Crystal record: CrWMo2C2N2 (Pmm2)

CrWMo2C2N2 was derived from WMoCN (Pmm2; itself made from WN by substitution) by making a 1 + 1 superlattice of W and Cr (100) planes (on the ordered crystal's own axes).

We optimised the atoms and lattice with plane-wave PBEsol in VASP, keeping the symmetry. For comparison we relaxed it with the machine-learned potential SevenNet-0.

Computing times, on virtual CPUs of a shared server
Method | k-points | One run
PBEsol (VASP) | 12×7×6 | not given
r2SCAN (Quantum ESPRESSO) | 12×7×6 | 4.5 min on 12 CPUs
SevenNet-0 | n/a | under 1 s on 1 CPU
One run is the wall time to compute the 8-atom cell from scratch, at fixed geometry with those k-points, plus any analysis of its bands, orbitals and charges, which differs between methods.

The density of states is a broadened average over interpolated bands, and can be 20% or more from the value at the Fermi level itself. The properties listed below are for a state with no moment on Cr. The formation energy's elemental references include diamond-cubic C.

The crystal is orthorhombic, Pmm2 (No. 25), with a = 2.847 Å, b = 5.499 Å, c = 4.913 Å. Its sites are C 2h (1/2, 0.255, 0.326); N 2g (0, 0.252, 0.839); Mo 1b (0, 1/2, 0.502), 1a (0, 0, 0.499); Cr 1d (1/2, 1/2, 0.006); W 1c (1/2, 0, 0.997).

Property | Method and value
Formation energy (eV/atom) | PBEsol gives −0.423, SevenNet-0 gives −0.164
Volume per atom (Å³) | PBEsol gives 9.61, SevenNet-0 gives 9.96
Bulk modulus (GPa) | SevenNet-0 gives 309
Density of states within 0.4 eV of E_F (states/eV per atom) | PBEsol gives 0.42

It has no band gap in PBEsol, and the states at the Fermi level are mainly Cr d and Mo d.

At 0 K, SevenNet-0 finds no imaginary vibration in a supercell of 32 atoms.